Relaxed structures: TaTiPtAl3

The Ti and Ta atoms of TaTiPtAl3 were arranged in different patterns on the sites that they share. All patterns used one cell of 24 atoms with 8 of these sites, and the atoms and the lattice relaxed.

TaTiPtAl3 (P-6m2), relaxed in r2SCAN (VASP):
{"group": "P-6m2", "cell": {"a": 5.159, "c": 8.045}, "sites": [["Al", "3j", 0.0083, 0.5041, 0], ["Al", "3k", 0.3246, 0.1623, 0.5], ["Pt", "2i", "2/3", "1/3", 0.2503], ["Ta", "2h", "1/3", "2/3", 0.3261], ["Ti", "2g", 0, 0, 0.1824]]}

TaTiPtAl3 (P-6m2), relaxed in PBEsol (VASP):
{"group": "P-6m2", "cell": {"a": 5.145, "c": 8.017}, "sites": [["Al", "3j", 0.3241, 0.162, 0], ["Al", "3k", 0.0086, 0.5043, 0.5], ["Pt", "2i", "2/3", "1/3", 0.2496], ["Ta", "2h", "1/3", "2/3", 0.174], ["Ti", "2g", 0, 0, 0.318]]}

TaTiPtAl3 (P-3m1), P-3m1 order with 62% unlike pairs, relaxed in PBEsol (VASP):
{"group": "P-3m1", "cell": {"a": 5.143, "c": 16.029}, "sites": [["Al", "6i", 0.1706, 0.3412, 0.6255], ["Al", "6i", 0.1713, 0.3427, 0.125], ["Pt", "1a", 0, 0, 0], ["Pt", "1b", 0, 0, 0.5], ["Pt", "2c", 0, 0, 0.2492], ["Ta", "2d", "1/3", "2/3", 0.2862], ["Ta", "2d", "1/3", "2/3", 0.9656], ["Ti", "2d", "1/3", "2/3", 0.4616], ["Ti", "2d", "1/3", "2/3", 0.786]]}

TaTiPtAl3 (P-3m1), P-3m1 order with 25% unlike pairs, relaxed in r2SCAN (VASP):
{"group": "P-3m1", "cell": {"a": 5.156, "c": 8.048}, "sites": [["Al", "6i", 0.1708, 0.3417, 0.2496], ["Pt", "1a", 0, 0, 0], ["Pt", "1b", 0, 0, 0.5], ["Ta", "2d", "1/3", "2/3", 0.9299], ["Ti", "2d", "1/3", "2/3", 0.5735]]}

TaTiPtAl3 (P-3m1), P-3m1 order with 25% unlike pairs, relaxed in PBEsol (VASP):
{"group": "P-3m1", "cell": {"a": 5.141, "c": 8.019}, "sites": [["Al", "6i", 0.171, 0.3421, 0.2498], ["Pt", "1a", 0, 0, 0], ["Pt", "1b", 0, 0, 0.5], ["Ta", "2d", "1/3", "2/3", 0.5703], ["Ti", "2d", "1/3", "2/3", 0.9259]]}
